CaAuPtGe2 (I-4m2)

CaAuPtGe2 was modelled from CaPdPtGe2 (I-4m2) by replacing Pd by Au.

Structure relaxed by PBEsol in our DFT code.

Computing times, on virtual CPUs of a shared AMD EPYC server
Method | k-points | One run
PBEsol (our DFT code) | 8×8×8 | 23 s on 1 CPU
r2SCAN (our DFT code) | 8×8×8 | 46 s on 1 CPU
HSE12s+SOC (our DFT code) | 7×7×7 | 3.4 min on 12 CPUs
HSE06 (our DFT code) | 7×7×7 | 55 s on 4 CPUs
One run is the wall time to compute the 5-atom cell from scratch, at fixed geometry with those k-points, plus any analysis of its bands, orbitals and charges, which differs between methods.

A machine-learned potential finds that this structure, once disturbed, distorts and gains at least 16 meV per atom. The plasma energy is the unscreened one, from the bands' slopes on the Fermi surface, which was sampled on a fine grid of its own, and not on the k-mesh. It is not the plasmon's energy, which is shifted by transitions between bands. Among metals that have been measured, Drude fits to optical data mostly come within 10% of such values for simple and noble metals. They are up to about 40% lower for transition metals and their compounds, and lower still for strongly correlated ones. The mean over directions is a root mean square. Spin-orbit coupling can matter with Au and Pt: in tests on metals with 5d elements, it lowered the plasma energy by 5% typically and 17% at most. The product ρλ of resistivity and mean free path follows from the Fermi surface alone, which was sampled on a fine grid of its own, and not on the k-mesh. It assumes one mean free path λ for all electrons, and gives neither ρ nor λ by itself. The smaller it is, the less resistivity a thin film's or wire's surfaces add. As a guide to real films it is rough: among metals that have been measured, fits to resistivity against thickness match it for some, and are larger for most, at times tenfold. The mean over directions is a harmonic one. Spin-orbit coupling can matter with Au and Pt: in tests on W and Pt, it raised ρλ by 10 to 25%.

{"space_group": "I-4m2 (No. 119)", "abc_angstrom": [4.402, 4.402, 10.008], "angles": [90, 90, 90], "sites": [["Ca", "2a", 0, 0, 0], ["Ge", "4e", 0, 0, 0.3759], ["Au", "2c", 0, 0.5, 0.25], ["Pt", "2d", 0.5, 0, 0.25]]}

Property | PBEsol
Formation energy (eV/atom) | −0.592
Volume per atom (Å³) | 19.39
Drude plasma energy (mean over directions), in eV | 5.56
Resistivity times mean free path, ρλ (mean over directions), in 10⁻¹⁶ Ω m² | 12.4

It has no band gap in PBEsol. It has none in HSE12s+SOC or HSE06 either. Local-orbital BLYP in the program SIESTA disagrees on the volume per atom, giving 21.80 Å³.

At 0 K, PBEsol finds it unstable, with imaginary vibration at the zone centre (down to 29i cm⁻¹).